Relaxed structures: SrCaNi4Sn2

In SrCaNi4Sn2, one Sn atom in 8 was replaced by Ga, In or Sb. All runs used one cell of 32 atoms, in which the atoms and the lattice relaxed.

SrCaNi4Sn2 (P-6m2), relaxed in HISS:
{"group": "P-6m2", "cell": {"a": 4.33, "c": 10.012}, "sites": [["Ca", "1d", "1/3", "2/3", 0.5], ["Ni", "2g", 0, 0, 0.2929], ["Ni", "2h", "1/3", "2/3", 0.2243], ["Sn", "2i", "2/3", "1/3", 0.259], ["Sr", "1a", 0, 0, 0]]}

Ga substituting for Sn in SrCaNi4Sn2 (P-6m2), 1 in 8, relaxed in r2SCAN:
{"group": "P3m1", "cell": {"a": 8.623, "c": 10.137}, "sites": [["Ca", "1b", "1/3", "2/3", 0.4997], ["Ca", "3d", 0.3292, 0.1646, 0.4998], ["Ga", "1a", 0, 0, 0.2598], ["Ni", "1b", "1/3", "2/3", 0.2245], ["Ni", "1b", "1/3", "2/3", 0.7731], ["Ni", "1c", "2/3", "1/3", 0.2942], ["Ni", "1c", "2/3", "1/3", 0.7079], ["Ni", "3d", 0.1613, 0.3225, 0.2897], ["Ni", "3d", 0.1666, 0.3333, 0.7071], ["Ni", "3d", 0.3227, 0.1613, 0.2288], ["Ni", "3d", 0.3335, 0.1667, 0.7744], ["Sn", "1a", 0, 0, 0.7412], ["Sn", "3d", 0, 0.5, 0.2596], ["Sn", "3d", 0.5, 0, 0.7401], ["Sr", "1c", "2/3", "1/3", 0.0002], ["Sr", "3d", 0.1655, 0.331, 0.0004]]}

Ga substituting for Sn in SrCaNi4Sn2 (P-6m2), 1 in 8, relaxed in PBEsol:
{"group": "P3m1", "cell": {"a": 8.58, "c": 9.996}, "sites": [["Ca", "1b", "1/3", "2/3", 0.4997], ["Ca", "3d", 0.3289, 0.1645, 0.4997], ["Ga", "1a", 0, 0, 0.2598], ["Ni", "1b", "1/3", "2/3", 0.2228], ["Ni", "1b", "1/3", "2/3", 0.7752], ["Ni", "1c", "2/3", "1/3", 0.2957], ["Ni", "1c", "2/3", "1/3", 0.7059], ["Ni", "3d", 0.1615, 0.3229, 0.2913], ["Ni", "3d", 0.1666, 0.3332, 0.7055], ["Ni", "3d", 0.3231, 0.1615, 0.2268], ["Ni", "3d", 0.3335, 0.1667, 0.7763], ["Sn", "1a", 0, 0, 0.7412], ["Sn", "3d", 0, 0.5, 0.2599], ["Sn", "3d", 0.5, 0, 0.7398], ["Sr", "1c", "2/3", "1/3", 0.0001], ["Sr", "3d", 0.1655, 0.3309, 0.0005]]}

Ga substituting for Sn in SrCaNi4Sn2 (P-6m2), 1 in 8, relaxed in HSE06:
{"group": "P3m1", "cell": {"a": 8.637, "c": 10.081}, "sites": [["Ca", "1b", "1/3", "2/3", 0.4994], ["Ca", "3d", 0.3297, 0.1648, 0.5008], ["Ga", "1a", 0, 0, 0.2596], ["Ni", "1b", "1/3", "2/3", 0.2194], ["Ni", "1b", "1/3", "2/3", 0.7748], ["Ni", "1c", "2/3", "1/3", 0.2985], ["Ni", "1c", "2/3", "1/3", 0.7073], ["Ni", "3d", 0.1618, 0.3236, 0.2908], ["Ni", "3d", 0.1666, 0.3332, 0.7053], ["Ni", "3d", 0.3239, 0.162, 0.2267], ["Ni", "3d", 0.3335, 0.1668, 0.7772], ["Sn", "1a", 0, 0, 0.7412], ["Sn", "3d", 0.0001, 0.5001, 0.2597], ["Sn", "3d", 0.5, 0, 0.74], ["Sr", "1c", "2/3", "1/3", 0.0004], ["Sr", "3d", 0.1657, 0.3314, 0.9993]]}

Ga substituting for Sn in SrCaNi4Sn2 (P-6m2), 1 in 8, relaxed in HISS:
{"group": "P3m1", "cell": {"a": 8.609, "c": 10.041}, "sites": [["Ca", "1b", "1/3", "2/3", 0.4995], ["Ca", "3d", 0.3302, 0.1651, 0.5011], ["Ga", "1a", 0, 0, 0.2592], ["Ni", "1b", "1/3", "2/3", 0.2186], ["Ni", "1b", "1/3", "2/3", 0.7749], ["Ni", "1c", "2/3", "1/3", 0.2985], ["Ni", "1c", "2/3", "1/3", 0.7079], ["Ni", "3d", 0.1619, 0.3237, 0.29], ["Ni", "3d", 0.1666, 0.3332, 0.7058], ["Ni", "3d", 0.3242, 0.1621, 0.2267], ["Ni", "3d", 0.3334, 0.1667, 0.7773], ["Sn", "1a", 0, 0, 0.7413], ["Sn", "3d", 0, 0.5, 0.7405], ["Sn", "3d", 0.0002, 0.5001, 0.2594], ["Sr", "1c", "2/3", "1/3", 0.0004], ["Sr", "3d", 0.1658, 0.3316, 0.999]]}

In substituting for Sn in SrCaNi4Sn2 (P-6m2), 1 in 8, relaxed in r2SCAN:
{"group": "P3m1", "cell": {"a": 8.68, "c": 10.134}, "sites": [["Ca", "1b", "1/3", "2/3", 0.5004], ["Ca", "3d", 0.3339, 0.1669, 0.5007], ["In", "1a", 0, 0, 0.2604], ["Ni", "1b", "1/3", "2/3", 0.2256], ["Ni", "1b", "1/3", "2/3", 0.7729], ["Ni", "1c", "2/3", "1/3", 0.2928], ["Ni", "1c", "2/3", "1/3", 0.7085], ["Ni", "3d", "1/6", 0.3333, 0.7078], ["Ni", "3d", 0.1674, 0.3349, 0.2906], ["Ni", "3d", 0.3333, 0.1667, 0.7735], ["Ni", "3d", 0.3348, 0.1674, 0.2281], ["Sn", "1a", 0, 0, 0.7402], ["Sn", "3d", 0, 0.5, 0.7404], ["Sn", "3d", 0.0001, 0.5, 0.2594], ["Sr", "1c", "2/3", "1/3", 0.9994], ["Sr", "3d", 0.1668, 0.3335, 0.9994]]}

In substituting for Sn in SrCaNi4Sn2 (P-6m2), 1 in 8, relaxed in PBEsol:
{"group": "P3m1", "cell": {"a": 8.637, "c": 9.984}, "sites": [["Ca", "1b", "1/3", "2/3", 0.5004], ["Ca", "3d", 0.3336, 0.1668, 0.5005], ["In", "1a", 0, 0, 0.2606], ["Ni", "1b", "1/3", "2/3", 0.2239], ["Ni", "1b", "1/3", "2/3", 0.7751], ["Ni", "1c", "2/3", "1/3", 0.2944], ["Ni", "1c", "2/3", "1/3", 0.7065], ["Ni", "3d", 0.1667, 0.3333, 0.706], ["Ni", "3d", 0.1674, 0.3349, 0.2927], ["Ni", "3d", 0.3334, 0.1667, 0.7754], ["Ni", "3d", 0.3349, 0.1674, 0.2259], ["Sn", "1a", 0, 0, 0.74], ["Sn", "3d", 0, 0.5, 0.74], ["Sn", "3d", 0.0001, 0.5, 0.2598], ["Sr", "1c", "2/3", "1/3", 0.9994], ["Sr", "3d", 0.1667, 0.3334, 0.9996]]}

In substituting for Sn in SrCaNi4Sn2 (P-6m2), 1 in 8, relaxed in HSE06:
{"group": "P3m1", "cell": {"a": 8.694, "c": 10.074}, "sites": [["Ca", "1b", "1/3", "2/3", 0.5001], ["Ca", "3d", 0.3344, 0.1672, 0.5017], ["In", "1a", 0, 0, 0.2605], ["Ni", "1b", "1/3", "2/3", 0.2206], ["Ni", "1b", "1/3", "2/3", 0.7749], ["Ni", "1c", "2/3", "1/3", 0.2969], ["Ni", "1c", "2/3", "1/3", 0.7075], ["Ni", "3d", 0.1667, 0.3333, 0.7059], ["Ni", "3d", 0.1678, 0.3356, 0.2918], ["Ni", "3d", 0.3333, 0.1667, 0.7764], ["Ni", "3d", 0.3357, 0.1679, 0.226], ["Sn", "1a", 0, 0, 0.7402], ["Sn", "3d", 0, 0.5, 0.7403], ["Sn", "3d", 0.0001, 0.5001, 0.2595], ["Sr", "1c", "2/3", "1/3", 0.9996], ["Sr", "3d", 0.167, 0.3339, 0.9983]]}

In substituting for Sn in SrCaNi4Sn2 (P-6m2), 1 in 8, relaxed in HISS:
{"group": "P3m1", "cell": {"a": 8.666, "c": 10.037}, "sites": [["Ca", "1b", "1/3", "2/3", 0.5], ["Ca", "3d", 0.3347, 0.1673, 0.5022], ["In", "1a", 0, 0, 0.2602], ["Ni", "1b", "1/3", "2/3", 0.2192], ["Ni", "1b", "1/3", "2/3", 0.7747], ["Ni", "1c", "2/3", "1/3", 0.2977], ["Ni", "1c", "2/3", "1/3", 0.7084], ["Ni", "3d", 0.1666, 0.3333, 0.7063], ["Ni", "3d", 0.1679, 0.3358, 0.2908], ["Ni", "3d", 0.3333, 0.1667, 0.7766], ["Ni", "3d", 0.336, 0.168, 0.2263], ["Sn", "1a", 0, 0, 0.7404], ["Sn", "3d", 0, 0.5, 0.7406], ["Sn", "3d", 0.0002, 0.5001, 0.2592], ["Sr", "1c", "2/3", "1/3", 0.9998], ["Sr", "3d", 0.1671, 0.3341, 0.9978]]}

Sb substituting for Sn in SrCaNi4Sn2 (P-6m2), 1 in 8, relaxed in r2SCAN:
{"group": "P3m1", "cell": {"a": 8.665, "c": 10.124}, "sites": [["Ca", "1b", "1/3", "2/3", 0.5004], ["Ca", "3d", 0.3327, 0.1664, 0.5], ["Ni", "1b", "1/3", "2/3", 0.2273], ["Ni", "1b", "1/3", "2/3", 0.7741], ["Ni", "1c", "2/3", "1/3", 0.2919], ["Ni", "1c", "2/3", "1/3", 0.7071], ["Ni", "3d", 0.1662, 0.3323, 0.2935], ["Ni", "3d", 0.1667, 0.3333, 0.7077], ["Ni", "3d", 0.3326, 0.1663, 0.2253], ["Ni", "3d", 0.3334, 0.1667, 0.7734], ["Sb", "1a", 0, 0, 0.2583], ["Sn", "1a", 0, 0, 0.7406], ["Sn", "3d", 0, 0.5, 0.7402], ["Sn", "3d", 0.5, 0, 0.26], ["Sr", "1c", "2/3", "1/3", 0.9999], ["Sr", "3d", 0.1665, 0.333, 0]]}

Sb substituting for Sn in SrCaNi4Sn2 (P-6m2), 1 in 8, relaxed in PBEsol:
{"group": "P3m1", "cell": {"a": 8.62, "c": 9.981}, "sites": [["Ca", "1b", "1/3", "2/3", 0.5002], ["Ca", "3d", 0.3325, 0.1663, 0.4999], ["Ni", "1b", "1/3", "2/3", 0.2253], ["Ni", "1b", "1/3", "2/3", 0.7761], ["Ni", "1c", "2/3", "1/3", 0.2936], ["Ni", "1c", "2/3", "1/3", 0.7052], ["Ni", "3d", 0.1661, 0.3322, 0.2951], ["Ni", "3d", 0.1667, 0.3333, 0.706], ["Ni", "3d", 0.3324, 0.1662, 0.2235], ["Ni", "3d", 0.3334, 0.1667, 0.7755], ["Sb", "1a", 0, 0, 0.2586], ["Sn", "1a", 0, 0, 0.7405], ["Sn", "3d", 0.5, 0, 0.74], ["Sn", "3d", 0.5, 0, 0.2602], ["Sr", "1c", "2/3", "1/3", 0], ["Sr", "3d", 0.1665, 0.333, 0]]}

Sb substituting for Sn in SrCaNi4Sn2 (P-6m2), 1 in 8, relaxed in HSE06:
{"group": "P3m1", "cell": {"a": 8.68, "c": 10.054}, "sites": [["Ca", "1b", "1/3", "2/3", 0.5007], ["Ca", "3d", 0.3324, 0.1662, 0.4999], ["Ni", "1b", "1/3", "2/3", 0.2258], ["Ni", "1b", "1/3", "2/3", 0.7768], ["Ni", "1c", "2/3", "1/3", 0.2928], ["Ni", "1c", "2/3", "1/3", 0.7052], ["Ni", "3d", 0.166, 0.332, 0.2945], ["Ni", "3d", 0.1667, 0.3333, 0.7068], ["Ni", "3d", 0.3322, 0.1661, 0.223], ["Ni", "3d", 0.3333, 0.1667, 0.7756], ["Sb", "1a", 0, 0, 0.259], ["Sn", "1a", 0, 0, 0.7402], ["Sn", "3d", 0.5, 0, 0.7401], ["Sn", "3d", 0.5, 0.0001, 0.26], ["Sr", "1c", "2/3", "1/3", 0.9996], ["Sr", "3d", 0.1663, 0.3326, 0]]}

Sb substituting for Sn in SrCaNi4Sn2 (P-6m2), 1 in 8, relaxed in HISS:
{"group": "P3m1", "cell": {"a": 8.653, "c": 10.005}, "sites": [["Ca", "1b", "1/3", "2/3", 0.5008], ["Ca", "3d", 0.3322, 0.1661, 0.4997], ["Ni", "1b", "1/3", "2/3", 0.2262], ["Ni", "1b", "1/3", "2/3", 0.777], ["Ni", "1c", "2/3", "1/3", 0.2919], ["Ni", "1c", "2/3", "1/3", 0.7056], ["Ni", "3d", 0.166, 0.332, 0.2939], ["Ni", "3d", "1/6", 0.3333, 0.7076], ["Ni", "3d", 0.3322, 0.1661, 0.2228], ["Ni", "3d", 0.3333, 0.1666, 0.7756], ["Sb", "1a", 0, 0, 0.259], ["Sn", "1a", 0, 0, 0.7403], ["Sn", "3d", 0.5, 0, 0.7405], ["Sn", "3d", 0.5001, 0.0001, 0.2596], ["Sr", "1c", "2/3", "1/3", 0.9995], ["Sr", "3d", 0.1662, 0.3323, 0.0002]]}
